Tetragonal CoP2O4 from first principles

The starting structure is that of NiAs2O4 (P42/mbc), with Ni replaced by Co, and As replaced by P.

VASP relaxed the atoms and the lattice in PBE+U, with PBE PAW potentials (O, P, Co), a 520 eV cutoff, Gaussian smearing of 0.05 eV, U = 3.32 eV on Co d and 3×3×4 k-points along the computed cell's own vectors. r2SCAN was run once at that geometry, with no U, from the same starting spins. The spins are collinear and spin–orbit coupling is left out, so no moment has an orbital part. An atom's moment is the part within a sphere round it, so the atoms' moments needn't add up to the cell's. In a test, such moments on V to Ni lay typically 0.2 to 0.4 μB from measured ordered moments. In a test, a search of spin orders like the one below ended with antiparallel spins for three in four known antiferromagnets, and with parallel ones for seven in eight ferromagnets.

Computing times, on virtual CPUs of a shared Intel Xeon server
Method | k-points | Work | Runs | Total CPU time
PBE+U (VASP) | 3×3×4 | 1 cell of 28 atoms, relaxed | 8 | 2 h
r2SCAN (VASP) | 3×3×4 | 1 cell of 28 atoms, fixed geometry | 1 | 44 min
A total includes any relaxation, mostly from another method's geometry, and further runs for band edges, spin states, other properties or references, whose cells and meshes can differ.

The PBE+U formation energy is against the pure elements, each relaxed by the same method but with no U on Co. It includes the fitted corrections of Wang et al. (2021) that the Materials Project uses: −0.687 eV for each O and −1.638 eV for each Co. In a test on known compounds, such values lay typically 0.05 eV per atom from measured enthalpies, and over 0.18 in one case of ten. It doesn't show whether the crystal is stable against other compounds.

Property | Method and value
Net spin moment of the 28-atom cell | PBE+U gives 0.00 μB, r2SCAN gives 0.00 μB
Formation energy | PBE+U gives −1.760 eV/atom
Volume | PBE+U gives 13.62 Å³ per atom

In PBE+U the state given has antiparallel spins that cancel, and a gap at the computed k-points. Its spins started with sizes of 4 μB on Co. The crystal was first relaxed from a start with parallel spins, and two other patterns of signs were then tried at that geometry. The lower lay 390 meV per atom of Co below the first state, so it was relaxed in its turn and is the one given. The first had parallel spins, with a net moment of 12.00 μB for this cell. An order that wasn't tried may lie lower. The relaxation kept the symmetry of the atoms and their starting spins. Any distortions of under 0.02 Å were then averaged out.

The crystal is tetragonal (P42/mbc). Its 28-atom cell in extended XYZ format, in Å:
28
Lattice="8.3376 0 0 0 8.3376 0 0 0 5.4865" pbc="T T T"
O 2.587 1.582 1.372
O 1.582 5.751 4.115
O 5.751 6.756 1.372
O 6.756 2.587 4.115
O 5.751 6.756 4.115
O 6.756 2.587 1.372
O 2.587 1.582 4.115
O 1.582 5.751 1.372
O 5.25 1.043 0
O 1.043 3.088 2.743
O 3.088 7.294 0
O 7.294 5.25 2.743
O 7.257 5.212 0
O 1.081 3.126 0
O 5.212 1.081 2.743
O 3.126 7.257 2.743
P 1.484 1.596 0
P 1.596 6.853 2.743
P 6.853 6.741 0
P 6.741 1.484 2.743
P 2.685 5.765 0
P 5.653 2.572 0
P 5.765 5.653 2.743
P 2.572 2.685 2.743
Co 4.169 0 1.372
Co 0 4.169 4.115
Co 4.169 0 4.115
Co 0 4.169 1.372

Spin moments in μB, in the same order of atoms:
PBE+U: 0.03 0.03 0.03 0.03 −0.03 −0.03 −0.03 −0.03 0.00 0.00 0.00 0.00 0.00 0.00 0.00 0.00 0.00 0.00 0.00 0.00 0.00 0.00 0.00 0.00 2.73 2.73 −2.73 −2.73
r2SCAN: 0.04 0.04 0.04 0.04 −0.04 −0.04 −0.04 −0.04 0.00 0.00 0.00 0.00 0.00 0.00 0.00 0.00 0.00 0.00 0.00 0.00 0.00 0.00 0.00 0.00 2.68 2.68 −2.68 −2.68